Relaxed structures: K2AgCoH6

One point defect at a time was put into K2AgCoH6: H vacancy; Co interstitial. The perfect cell has 30 atoms. Its lattice was held, and the atoms relaxed.

K2AgCoH6 (P-3m1), relaxed in PBEsol:
{"group": "P-3m1", "cell": {"a": 5.589, "c": 5.027}, "sites": [["Ag", "1b", 0, 0, 0.5], ["Co", "1a", 0, 0, 0], ["H", "6i", 0.1334, 0.2668, 0.8283], ["K", "2d", "1/3", "2/3", 0.2171]]}

A neutral H vacancy in K2AgCoH6 (P-3m1), 30-atom cell, spin-polarized, relaxed in PBEsol:
29
Lattice="5.5891 0 5.0266 -2.7946 4.8403 5.0266 -2.7946 -4.8403 5.0266" pbc="T T T"
Ag -0.142 -0.103 2.514
H 0.175 -1.23 4.076
H -0.973 0.768 4.071
Co -0.008 -0.001 5.046
Co 5.578 -0.002 5.042
H -2.825 -3.561 5.913
H -1.16 -0.671 5.902
H 4.444 -0.673 5.886
H 1.132 -0.644 5.908
H 0.005 1.306 5.906
H -1.692 4.187 5.9
K -0.013 -3.202 6.092
K -2.766 1.58 6.089
K 2.792 1.629 6.146
Ag 0.007 -0.024 7.543
K -2.795 -1.556 8.921
K 0.036 3.183 8.939
K 2.782 -1.614 8.993
H 1.669 -4.195 9.194
H -0.013 -1.3 9.204
H -1.114 0.646 9.2
H 1.109 0.624 9.201
H -4.492 0.653 9.211
H 2.808 3.558 9.188
Co -0.01 -0.01 10.069
H 1.107 -0.657 10.935
H -1.142 -0.648 10.924
H 0.001 1.287 10.928
Ag -0.03 0.023 12.576

A neutral H vacancy in K2AgCoH6 (P-3m1), 30-atom cell, spin-polarized, relaxed in r2SCAN:
29
Lattice="5.6114 0 5.0736 -2.8057 4.8596 5.0736 -2.8057 -4.8596 5.0736" pbc="T T T"
Ag -0.162 -0.134 2.538
H 0.176 -1.237 4.118
H -0.991 0.753 4.117
Co 0.021 0.013 5.093
Co 5.596 0.001 5.091
H 4.46 -0.672 5.935
H 1.22 -0.585 5.901
H 0.094 1.347 5.907
H -2.837 -3.576 5.963
H -1.174 -0.69 6.009
H -1.702 4.22 5.956
K 0.001 -3.217 6.117
K -2.775 1.59 6.143
K 2.806 1.642 6.256
Ag -0.192 -0.156 7.61
K -2.837 -1.568 9.03
K 0.055 3.174 8.997
K 2.776 -1.61 9.088
H 1.666 -4.212 9.296
H 0 -1.307 9.301
H 1.132 0.626 9.307
H -4.52 0.661 9.303
H -1.1 0.656 9.284
H 2.815 3.576 9.287
Co 0.009 -0.003 10.16
H 1.113 -0.655 11.034
H -1.133 -0.642 11.016
H 0.015 1.295 11.02
Ag -0.043 0.064 12.693

A neutral Co interstitial in K2AgCoH6 (P-3m1), 30-atom cell, spin-polarized, relaxed in PBEsol:
31
Lattice="5.5891 0 5.0266 -2.7946 4.8403 5.0266 -2.7946 -4.8403 5.0266" pbc="T T T"
Ag -0.359 -0.087 2.548
H 1.171 0.451 4.13
H 0.168 -1.67 4.204
H -1.067 0.368 4.232
Co 0.149 -0.274 5.04
Co 1.331 -2.45 5.093
Co 5.535 -0.03 5.065
H 1.403 -0.958 5.805
H -2.898 -3.58 5.922
H 4.383 -0.71 5.867
H 0.156 1.038 5.924
H -0.97 -0.858 5.966
K 2.782 1.548 6.042
H -1.752 4.175 5.957
K -2.804 1.617 6.185
K -0.461 -3.389 6.894
Ag -0.046 -0.067 7.573
K 0.342 3.28 8.317
K 2.714 -1.684 8.984
K -2.887 -1.586 9.125
H 1.641 -4.24 9.196
H -0.268 -1.098 9.246
H 0.933 0.738 9.172
H 2.793 3.52 9.235
H -4.495 0.649 9.288
H -1.406 0.972 9.264
Co -0.223 0.239 10.099
H 0.962 -0.425 10.935
H -0.17 1.671 10.865
H -1.287 -0.412 11.026
Ag 0.219 0.025 12.603
